Ca6BiPbN2 (Fm-3m)

Ca6BiPbN2 was modelled from Ca3GeN (Pm-3m) by replacing 50% of the Ge by Si in an ordered pattern, then replacing Ge by Bi, then replacing Si by Pb.

The geometry is from r2SCAN (our DFT code, 500 eV cutoff) under symmetry constraints. Values from PBEsol (our DFT code) and the machine-learned potential PET-OMat-S follow a separate relaxation.

Computing times, on virtual CPUs of a shared Intel Xeon (Granite Rapids) server
Method | k-points | One run
r2SCAN (our DFT code) | 6×6×6 | 30 s on 1 CPU
r2SCAN (VASP) | 6×6×6 | not given
PBEsol (our DFT code) | 6×6×6 | 10 s on 1 CPU
r2SCAN+SOC (our DFT code) | 6×6×6 | 4.2 min on 2 CPUs
PET-OMat-S | n/a | under 1 s on 1 CPU
One run is the wall time to compute the 10-atom cell from scratch, at fixed geometry with those k-points, plus any analysis of its bands, orbitals and charges, which differs between methods.

The density of states is a broadened average over interpolated bands, and can be 20% or more from the value at the Fermi level itself.

data_Ca6BiPbN2
_symmetry_space_group_name_H-M 'Fm-3m'
_symmetry_Int_Tables_number 225
_cell_length_a 9.783
_cell_length_b 9.783
_cell_length_c 9.783
_cell_angle_alpha 90
_cell_angle_beta 90
_cell_angle_gamma 90
loop_
_atom_site_label
_atom_site_fract_x
_atom_site_fract_y
_atom_site_fract_z
N1 0.25 0.25 0.25
Ca1 0 0.25 0.25
Pb1 0 0 0
Bi1 0 0 0.5

Property | Method and value
Formation energy (eV/atom) | r2SCAN gives −1.064, PBEsol gives −0.969, PET-OMat-S gives −0.912
Volume per atom (Å³) | r2SCAN gives 23.41, PBEsol gives 22.83, PET-OMat-S gives 23.84
Bulk modulus (GPa) | PBEsol gives 57, PET-OMat-S gives 53
Density of states at E_F (states/eV per atom) | r2SCAN gives 0.44, PBEsol gives 0.46
Shear modulus (GPa) | PBEsol gives 43, PET-OMat-S gives 41
Debye temperature from elasticity (K) | PBEsol gives 342, PET-OMat-S gives 335

It has no band gap in r2SCAN, and the states at the Fermi level are mainly Pb p, N p and Ca d.

A sample of this composition has been made, with a cell that fits Pm-3m (Chern et al., 1991).

At 0 K, r2SCAN finds no imaginary vibration at the zone centre.